Relaxed structures: LaP

In LaP, every P atom was replaced by N, As, Sb or Bi. Each began in the structure of LaP, and the atoms and the lattice relaxed within its symmetry.

LaAs (Fm-3m), held on the lattice of LaP, relaxed in PBEsol (Quantum ESPRESSO):
{"group": "Fm-3m", "cell": {"a": 5.974}, "sites": [["As", "4b", 0, 0, 0.5], ["La", "4a", 0, 0, 0]]}
